Monoclinic Pb2SiGe2 from first principles

This crystal was derived from Sn2SiGe2 (Cm; itself made from Ge by substitution) by replacing Sn by Pb.

The DFT code relaxed the cell in PBEsol, with the DFT code's soft PAW datasets, plane waves to 420 eV, Gaussian smearing of 0.1 eV. A copy was also relaxed with the machine-learned potential PET-OMat-S and r2SCAN.

Computing times, on virtual CPUs of a shared AMD EPYC server
Method | k-points | One run
PBEsol | 7×5×7 | 2.1 min on 1 CPU
r2SCAN | 7×5×7 | 2.3 min on 1 CPU
HSE06 | 7×5×7 | 91 s on 12 CPUs
PET-OMat-S | n/a | under 1 s on 1 CPU
One run is the wall time to compute the 10-atom cell from scratch, at fixed geometry with those k-points, plus any analysis of its bands, orbitals and charges, which differs between methods.

The density of states is a broadened average over interpolated bands, and can be 20% or more from the value at the Fermi level itself.

The crystal is monoclinic (Cm). Its primitive cell in fractional coordinates:
a, b, c = 4.217, 6.2, 11.541 Å; α, β, γ = 106.1°, 100.53°, 90°
Si 0.0193 0.9989 0.0387
Si 0.2884 0.514 0.5767
Ge 0.1922 0.2267 0.3844
Ge 0.0982 0.3576 0.1965
Ge 0.59 0.5718 0.18
Ge 0.5104 0.7789 0.0207
Pb 0.9166 0.1284 0.8331
Pb 0.3999 0.4425 0.7998
Pb 0.7971 0.7796 0.5942
Pb 0.6879 0.9517 0.3759

At 0 K, PBEsol finds no imaginary vibration at the zone centre, though PET-OMat-S finds a vibration that is very soft or unstable. In PBEsol it is unstable against its elements.

Property | Method and value
Formation energy (eV/atom) | PBEsol gives 0.274, PET-OMat-S gives 0.263, r2SCAN gives 0.238
Volume per atom (Å³) | PBEsol gives 28.47, PET-OMat-S gives 29.79, r2SCAN gives 28.78
Bulk modulus (GPa) | PBEsol gives 47, PET-OMat-S gives 41, r2SCAN gives 48
Density of states at E_F (states/eV per atom) | PBEsol gives 0.18, r2SCAN gives 0.14
Shear modulus (GPa) | PBEsol gives 21, PET-OMat-S gives 17, r2SCAN gives 26
Debye temperature from elasticity (K) | PBEsol gives 192, PET-OMat-S gives 171, r2SCAN gives 210

It has no band gap in PBEsol. It has none in HSE06 either.